Relaxed structures: KNaSr2Br6

In KNaSr2Br6, every Sr atom was replaced by Ca or Ba. Each began in the structure of KNaSr2Br6, and the atoms and the lattice relaxed within its symmetry.

KNaSr2Br6 (R3), relaxed in LDA (SIESTA):
{"group": "R3", "cell": {"a": 7.665, "c": 19.703}, "sites": [["Br", "9b", 0.0245, 0.7262, 0.3901], ["Br", "9b", 0.0299, 0.356, 0.5551], ["K", "3a", 0, 0, 0.0015], ["Na", "3a", 0, 0, 0.491], ["Sr", "3a", 0, 0, 0.2854], ["Sr", "3a", 0, 0, 0.792]]}

KNaCa2Br6 (R3), relaxed in HSE06 (our DFT code):
{"group": "R3", "cell": {"a": 7.648, "c": 20.021}, "sites": [["Br", "9b", 0.0394, 0.3439, 0.7821], ["Br", "9b", 0.0759, 0.7262, 0.2794], ["Ca", "3a", 0, 0, 0.2025], ["Ca", "3a", 0, 0, 0.7078], ["K", "3a", 0, 0, 0.9924], ["Na", "3a", 0, 0, 0.5072]]}

KNaBa2Br6 (R3), relaxed in LDA (SIESTA):
{"group": "R3", "cell": {"a": 7.923, "c": 19.505}, "sites": [["Ba", "3a", 0, 0, 0.2193], ["Ba", "3a", 0, 0, 0.7235], ["Br", "9b", 0.0128, 0.7268, 0.6054], ["Br", "9b", 0.0157, 0.3843, 0.7753], ["K", "3a", 0, 0, 0.0017], ["Na", "3a", 0, 0, 0.5077]]}

KNaCa2Br6 (R3), held on the lattice of KNaSr2Br6, relaxed in HSE06 (our DFT code):
{"group": "R3", "cell": {"a": 7.849, "c": 20.85}, "sites": [["Br", "9b", 0.0098, 0.3858, 0.5515], ["Br", "9b", 0.0168, 0.6005, 0.0548], ["Ca", "3a", 0, 0, 0.2933], ["Ca", "3a", 0, 0, 0.7982], ["K", "3a", 0, 0, 0.0062], ["Na", "3a", 0, 0, 0.4891]]}

KNaCa2Br6 (R3), held on the lattice of KNaSr2Br6, relaxed in PBEsol (our DFT code):
{"group": "R3", "cell": {"a": 7.759, "c": 20.432}, "sites": [["Br", "9b", 0.0104, 0.3867, 0.5513], ["Br", "9b", 0.0165, 0.5995, 0.0542], ["Ca", "3a", 0, 0, 0.2933], ["Ca", "3a", 0, 0, 0.7979], ["K", "3a", 0, 0, 0.0067], ["Na", "3a", 0, 0, 0.4909]]}

KNaCa2Br6 (R3), held on the lattice of KNaSr2Br6, relaxed in r2SCAN (our DFT code):
{"group": "R3", "cell": {"a": 7.81, "c": 20.739}, "sites": [["Br", "9b", 0.0097, 0.3832, 0.5514], ["Br", "9b", 0.016, 0.6011, 0.0545], ["Ca", "3a", 0, 0, 0.2935], ["Ca", "3a", 0, 0, 0.7982], ["K", "3a", 0, 0, 0.006], ["Na", "3a", 0, 0, 0.49]]}

KNaCa2Br6 (R3), held on the lattice of KNaSr2Br6, relaxed in LDA (SIESTA):
{"group": "R3", "cell": {"a": 7.665, "c": 19.705}, "sites": [["Br", "9b", 0.0136, 0.3819, 0.5515], ["Br", "9b", 0.0191, 0.6072, 0.054], ["Ca", "3a", 0, 0, 0.2916], ["Ca", "3a", 0, 0, 0.796], ["K", "3a", 0, 0, 0.0076], ["Na", "3a", 0, 0, 0.4937]]}
